Computed properties of CaTiIr2 (P4/mmm)

CaTiIr2 was modelled from CaTiNi2 (P4/mmm) by replacing Ni by Ir.

Method
We optimised the atoms and lattice with plane-wave r2SCAN in our DFT code, keeping the symmetry. For comparison we relaxed it with PBEsol (our DFT code).

Computing times, on virtual CPUs of a shared AMD EPYC server
Method | k-points | One run
r2SCAN (our DFT code) | 11×11×5 | 22 s on 1 CPU
PBEsol (our DFT code) | 11×11×5 | 18 s on 1 CPU
MS-PBEl (VASP) | 11×11×5 | not given
MS2 (GPAW) | 11×11×5 | not given
HSE06 (our DFT code) | 9×9×4 | 36 s on 2 CPUs
HSE12 (our DFT code) | 9×9×4 | 42 s on 2 CPUs
RPA@r2SCAN (VASP) | n/a | not given
PBEsol+DMFT (w2dynamics) | 18×18×8 | not given
One run is the wall time to compute the 4-atom cell from scratch, at fixed geometry with those k-points, plus any analysis of its bands, orbitals and charges, which differs between methods. The RPA's time for a cell covers about twenty starts of its program, on the primitive cell and several k-meshes, which count as one run. DMFT's k-points and times are for primitive cells, which can have fewer atoms, and one run covers its bands and all the iterations of its loop.

The plasma energy is the unscreened one, from the bands' slopes on the Fermi surface, which was sampled on a fine grid of its own, and not on the k-mesh. It is not the plasmon's energy, which is shifted by transitions between bands. Among metals that have been measured, Drude fits to optical data mostly come within 10% of such values for simple and noble metals. They are up to about 40% lower for transition metals and their compounds, and lower still for strongly correlated ones. The mean over directions is a root mean square. Spin-orbit coupling can matter with Ir: in tests on metals with 5d elements, it lowered the plasma energy by 5% typically and 17% at most. The resistivity is only the part that phonons cause in a perfect, ordered crystal, by the Boltzmann equation with harmonic phonons and no thermal expansion. In tests, half of 74 compounds measured 1.1 to 2 times r2SCAN's value, or 1.2 to 2.1 times PBEsol's, in part from their defects. A quarter measured more, carbides often several times as much, and a few about a third less than was computed. Spin-orbit coupling is left out, and can matter with Ir: in tests with Ta, W, Re, Ir and Pt, leaving it out put the resistivity 4 to 36% low. The mean over directions is the inverse of the mean conductivity, and is near a polycrystal's value.

Structure
{"space_group": "P4/mmm (No. 123)", "abc_angstrom": [3.076, 3.076, 7.216], "angles": [90, 90, 90], "sites": [["Ca", "1a", 0, 0, 0], ["Ti", "1b", 0, 0, 0.5], ["Ir", "2h", 0.5, 0.5, 0.2941]]}

Properties
Method | Formation energy (eV/atom) | Volume per atom (Å³) | Resistivity from phonons at 300 K (mean over directions), in μΩ cm | Drude plasma energy (mean over directions), in eV
r2SCAN | −0.703 | 17.07 | 5.2 | 5.43
PBEsol | −0.595 | 16.71 | 5.3 | 5.40

It has no band gap in r2SCAN. It has none in HSE06 or HSE12 either. Dynamical mean-field theory (PBEsol+DMFT in w2dynamics; U = 3.7 eV and J = 0.57 eV on Ti d) describes the paramagnet at 600 K. Such results depend on U and J. The paramagnet is a Fermi liquid. It has a mass enhancement of 1.0 and no large unscreened d moment.

Stability
At 0 K, r2SCAN finds no imaginary vibration in a supercell of 128 atoms. The RPA's numerical error is about 5 meV per atom in a crystal with a clear gap and 15 in one without, or at times three times that, so it doesn't resolve smaller differences. In RPA@r2SCAN (VASP), at the r2SCAN geometry, this crystal's formation energy from the elements is −0.592 eV/atom.